Orthorhombic Ba2Sn2S3O3 from first principles

Ba2Sn2S3O3 was built from BaZrO3 (R-3c) by replacing Zr by Sn, then replacing 50% of the O by S in an ordered pattern.

Method
Structure relaxed by r2SCAN in the program VASP. Relaxed separately: PBEsol (VASP) and the machine-learned potential SevenNet-l3i5.

Computing times, on virtual CPUs of a shared Intel Xeon server
Method | k-points | One run
r2SCAN (VASP) | 7×7×7 | not given
r2SCAN (GPAW) | 7×7×7 | 11 min on 8 CPUs
PBEsol (VASP) | 7×7×7 | not given
SCAN (VASP) | 7×7×7 | not given
MN15-L (VASP) | 7×7×7 | not given
HSE06 (VASP) | 6×6×6 | not given
SevenNet-l3i5 | n/a | under 1 s on 1 CPU
One run is the wall time to compute the 10-atom cell from scratch, at fixed geometry with those k-points, plus any analysis of its bands, orbitals and charges, which differs between methods. HSE06 (VASP) takes its exact exchange from every second k-point along each axis.

The cell's proportions changed by 23% as it relaxed. A machine-learned potential finds that this structure, once disturbed, distorts and gains at least 77 meV per atom. The formation energy's elemental references include the S8 molecule. The density of states is a broadened average over interpolated bands, and can be 20% or more from the value at the Fermi level itself.

Structure
The crystal is orthorhombic (Fmmm). Its primitive cell in POSCAR format:
Ba2Sn2S3O3
1.0
-6.9086 -0.1618 0.2288
3.3142 -5.2759 0.3285
-3.5944 1.2872 5.3124
O S Sn Ba
3 3 2 2
Direct
0.75 0.75 0.25
0.25 0.25 0.75
0.25 0.75 0.75
0.25 0.25 0.25
0.75 0.75 0.75
0.75 0.25 0.25
0.0228 0.9772 0.9772
0.4772 0.5228 0.5228
0.75 0.25 0.75
0.25 0.75 0.25

Properties
Property | r2SCAN | PBEsol | SevenNet-l3i5
Formation energy (eV/atom) | −1.678 | −1.545 | −1.423
Volume per atom (Å³) | 19.62 | 19.37 | 20.29
Bulk modulus (GPa) | n/a | n/a | 77
Density of states within 0.4 eV of E_F (states/eV per atom) | 0.24 | 0.29 | n/a

It has no band gap in r2SCAN, and the states at the Fermi level are mainly S p and O p. It has none in HSE06 either. With 9×9×9 k-points in place of 7×7×7, r2SCAN gives a density of states within 0.4 eV of E_F of 0.26 states/eV per atom.

Stability
At 0 K, SevenNet-l3i5 finds it unstable, with imaginary vibration at the zone centre (down to 114i cm⁻¹).